Relaxed structures: Sb2S3

One point defect at a time was put into a sheet of Sb2S3: S vacancy (site 2 of 3); Sb vacancy (site 2 of 2); S-on-Sb antisite (site 2 of 2). The perfect cell has 30 atoms. Its lattice was held, and the atoms relaxed.

A sheet of Sb2S3, relaxed in PBEsol:
30
Lattice="11.6199 0 0 0 11.432 0 0 0 15.9804" pbc="T T F"
S 5.849 0.953 6.496
S 5.849 4.763 6.496
S 5.849 8.574 6.496
Sb 1.003 0.953 6.678
S 2.941 2.858 6.747
Sb 1.003 4.763 6.678
S 2.941 6.669 6.747
Sb 1.003 8.574 6.678
S 2.941 10.479 6.747
S 10.672 2.858 6.845
S 10.672 6.669 6.845
S 10.672 10.479 6.845
Sb 7.389 2.858 7.628
Sb 7.389 6.669 7.628
Sb 7.389 10.479 7.628
Sb 4.231 0.953 8.352
Sb 4.231 4.763 8.352
Sb 4.231 8.574 8.352
S 0.948 0.953 9.135
S 0.948 4.763 9.135
S 0.948 8.574 9.135
S 8.679 0.953 9.233
S 8.679 4.763 9.233
S 8.679 8.574 9.233
Sb 10.617 2.858 9.302
Sb 10.617 6.669 9.302
Sb 10.617 10.479 9.302
S 5.771 2.858 9.484
S 5.771 6.669 9.484
S 5.771 10.479 9.484

A sheet of Sb2S3, relaxed in r2SCAN:
30
Lattice="11.9409 0 0 0 11.5652 0 0 0 15.9804" pbc="T T F"
S 5.954 0.964 6.518
S 5.954 4.819 6.518
S 5.954 8.674 6.518
Sb 1.069 0.964 6.73
Sb 1.069 4.819 6.73
Sb 1.069 8.674 6.73
S 11.061 2.891 6.806
S 11.061 6.746 6.806
S 11.061 10.601 6.806
S 3.014 2.891 6.876
S 3.014 6.746 6.876
S 3.014 10.601 6.876
Sb 7.549 2.891 7.57
Sb 7.549 6.746 7.57
Sb 7.549 10.601 7.57
Sb 4.392 0.964 8.41
Sb 4.392 4.819 8.41
Sb 4.392 8.674 8.41
S 8.927 0.964 9.104
S 8.927 4.819 9.104
S 8.927 8.674 9.104
S 0.88 0.964 9.174
S 0.88 4.819 9.174
S 0.88 8.674 9.174
Sb 10.872 2.891 9.251
Sb 10.872 6.746 9.251
Sb 10.872 10.601 9.251
S 5.986 2.891 9.462
S 5.986 6.746 9.462
S 5.986 10.601 9.462

A neutral S vacancy (site 2 of 3) in a sheet of Sb2S3, 30-atom cell, relaxed in PBEsol:
29
Lattice="11.6199 0 0 0 11.432 0 0 0 15.9804" pbc="T T F"
S 5.969 1.042 6.415
S 5.969 4.674 6.415
S 5.976 8.574 6.484
S 2.93 2.858 6.572
Sb 0.879 0.947 6.66
Sb 0.879 4.769 6.66
S 2.931 6.615 6.719
Sb 1.076 8.574 6.72
S 2.931 10.533 6.719
S 10.562 2.858 6.825
S 10.68 6.684 6.913
S 10.68 10.464 6.913
Sb 7.481 6.671 7.719
Sb 7.481 10.477 7.719
Sb 6.911 2.858 7.916
Sb 4.198 1.045 8.113
Sb 4.198 4.671 8.113
Sb 4.337 8.574 8.314
S 0.958 1.008 9.106
S 0.958 4.708 9.106
S 1.077 8.574 9.149
Sb 10.486 2.858 9.278
S 8.705 8.574 9.261
S 8.745 0.848 9.363
S 8.745 4.868 9.363
S 5.727 6.61 9.441
Sb 10.707 6.653 9.385
S 5.727 10.538 9.441
Sb 10.707 10.495 9.385

A neutral S vacancy (site 2 of 3) in a sheet of Sb2S3, 30-atom cell, relaxed in r2SCAN:
29
Lattice="11.9409 0 0 0 11.5652 0 0 0 15.9804" pbc="T T F"
S 6.118 1.051 6.449
S 6.118 4.732 6.449
Sb 0.74 0.894 6.59
S 3.073 2.891 6.559
Sb 0.74 4.889 6.59
S 2.85 6.546 6.564
S 6.229 8.674 6.556
S 2.85 10.802 6.564
Sb 1.277 8.674 6.739
S 10.655 2.891 6.826
S 11.021 6.792 6.909
S 11.021 10.556 6.909
Sb 7.779 6.757 7.827
Sb 7.779 10.591 7.827
Sb 6.881 2.891 7.935
Sb 4.204 1.108 7.978
Sb 4.204 4.675 7.978
Sb 4.76 8.674 8.485
S 0.881 1.058 9.037
S 0.881 4.724 9.037
S 1.187 8.674 9.134
Sb 10.671 2.891 9.228
S 9.021 8.674 9.206
Sb 11.09 6.711 9.397
Sb 11.09 10.637 9.397
S 9.068 0.728 9.477
S 9.068 5.055 9.477
S 6.005 6.758 9.531
S 6.005 10.59 9.531

A neutral Sb vacancy (site 2 of 2) in a sheet of Sb2S3, 30-atom cell, relaxed in PBEsol:
29
Lattice="11.6199 0 0 0 11.432 0 0 0 15.9804" pbc="T T F"
S 5.879 0.953 6.425
S 3.175 3.039 6.532
S 3.175 10.298 6.532
Sb 0.907 4.552 6.58
Sb 0.907 8.786 6.58
S 10.766 2.761 6.736
S 6.104 5.036 6.694
S 3.008 6.669 6.74
S 6.104 8.302 6.694
S 10.766 10.576 6.736
S 10.733 6.669 6.799
Sb 7.32 2.837 7.702
Sb 7.32 10.5 7.702
Sb 4.021 0.953 8.099
Sb 4.061 4.749 8.182
Sb 4.061 8.588 8.182
Sb 7.131 6.669 8.396
S 1.08 4.643 9.042
S 1.08 8.694 9.042
Sb 10.754 2.719 9.156
S 8.682 4.9 9.243
Sb 10.726 6.669 9.209
S 8.682 8.437 9.243
Sb 10.754 10.618 9.156
S 8.735 0.953 9.274
S 5.617 2.766 9.436
S 5.617 10.571 9.436
S 0.811 0.953 9.603
S 5.343 6.669 9.918

A neutral Sb vacancy (site 2 of 2) in a sheet of Sb2S3, 30-atom cell, relaxed in r2SCAN:
29
Lattice="11.9409 0 0 0 11.5652 0 0 0 15.9804" pbc="T T F"
S 6.036 0.964 6.433
S 3.255 3.094 6.598
Sb 0.921 4.568 6.596
Sb 0.921 8.925 6.596
S 3.255 10.398 6.598
S 11.145 2.781 6.719
S 6.246 5.09 6.722
S 6.246 8.403 6.722
S 11.145 10.712 6.719
S 3.159 6.746 6.792
S 11.072 6.746 6.768
Sb 7.497 2.87 7.684
Sb 7.497 10.623 7.684
Sb 4.247 0.964 8.165
Sb 4.173 4.821 8.164
Sb 4.173 8.672 8.164
Sb 7.28 6.746 8.411
S 1.032 4.695 9.048
S 1.032 8.798 9.048
Sb 11.049 2.739 9.147
Sb 11.049 10.754 9.147
S 9.009 0.964 9.182
S 8.869 5.007 9.155
Sb 10.963 6.746 9.167
S 8.869 8.486 9.155
S 5.833 2.783 9.433
S 5.833 10.71 9.433
S 0.738 0.964 9.646
S 5.559 6.746 9.967

A neutral S-on-Sb antisite (site 2 of 2) in a sheet of Sb2S3, 30-atom cell, relaxed in PBEsol:
30
Lattice="11.6199 0 0 0 11.432 0 0 0 15.9804" pbc="T T F"
S 5.874 0.953 6.492
S 5.851 4.77 6.48
S 5.851 8.567 6.48
Sb 0.81 4.662 6.624
Sb 0.81 8.675 6.624
S 10.682 2.818 6.811
S 2.828 2.871 6.759
S 2.992 6.669 6.779
S 10.536 6.669 6.835
S 2.828 10.466 6.759
S 10.682 10.52 6.811
S 1.573 0.953 7.171
Sb 7.428 2.89 7.586
Sb 7.428 10.448 7.586
Sb 7.309 6.669 7.665
Sb 4.112 4.829 8.252
Sb 4.112 8.509 8.252
Sb 4.488 0.953 8.509
S 1.16 0.953 9.126
S 0.906 4.791 9.08
S 0.906 8.546 9.08
S 8.684 0.953 9.161
Sb 10.575 2.855 9.232
Sb 10.575 10.483 9.232
S 8.667 4.692 9.286
Sb 10.6 6.669 9.271
S 8.667 8.646 9.286
S 5.848 2.864 9.49
S 5.671 6.669 9.495
S 5.848 10.474 9.49
